Pd3Co3In2 (Pmm2)

This crystal was built from Pd3Cu3In2 (Pm; itself made from Cu by substitution) by replacing Cu by Co.

Method
The geometry is from r2SCAN (VASP, 500 eV cutoff) under symmetry constraints. Values from PBEsol (VASP) and the machine-learned potential PET-OMat-S follow a separate relaxation.

Computing times, on virtual CPUs of a shared Intel Xeon server
Method | k-points | One run
r2SCAN (VASP) | 10×10×5 | 5.4 min on 16 CPUs
PBEsol (VASP) | 10×10×5 | 5.3 min on 4 CPUs
SCAN (VASP) | 10×10×5 | 25 min on 8 CPUs
PET-OMat-S | n/a | under 1 s on 1 CPU
One run is the wall time to compute the 8-atom cell from scratch, at fixed geometry with those k-points, plus any analysis of its bands, orbitals and charges, which differs between methods.

r2SCAN tends to overstate a metal's moments. The spins were started parallel, and another order may lie lower.

Structure
{"space_group": "Pmm2 (No. 25)", "abc_angstrom": [3.79, 3.883, 8.083], "angles": [90, 90, 90], "sites": [["Co", "1b", 0, 0.5, 0.7027], ["Co", "1a", 0, 0, 0.5213], ["Co", "1d", 0.5, 0.5, 0.5213], ["Pd", "1c", 0.5, 0, 0.2671], ["Pd", "1d", 0.5, 0.5, 0.9969], ["Pd", "1c", 0.5, 0, 0.7356], ["In", "1a", 0, 0, 0.9754], ["In", "1b", 0, 0.5, 0.2796]]}

Properties
Formation energy (eV/atom): r2SCAN gives −0.191, PBEsol gives −0.160, PET-OMat-S gives −0.150
Spin moment per atom (μB): r2SCAN gives 0.69, PBEsol gives 0.62
Volume per atom (Å³): r2SCAN gives 14.87, PBEsol gives 14.36, PET-OMat-S gives 15.12
Bulk modulus (GPa): PET-OMat-S gives 128

It has no band gap in r2SCAN, and the states at the Fermi level are mainly Co d and Pd d. Local-orbital PBEsol in the program CP2K has no result, as it didn't converge within the allowed steps.

Stability
At 0 K, PET-OMat-S finds it unstable, with imaginary vibration in a supercell of 32 atoms (down to 30i cm⁻¹).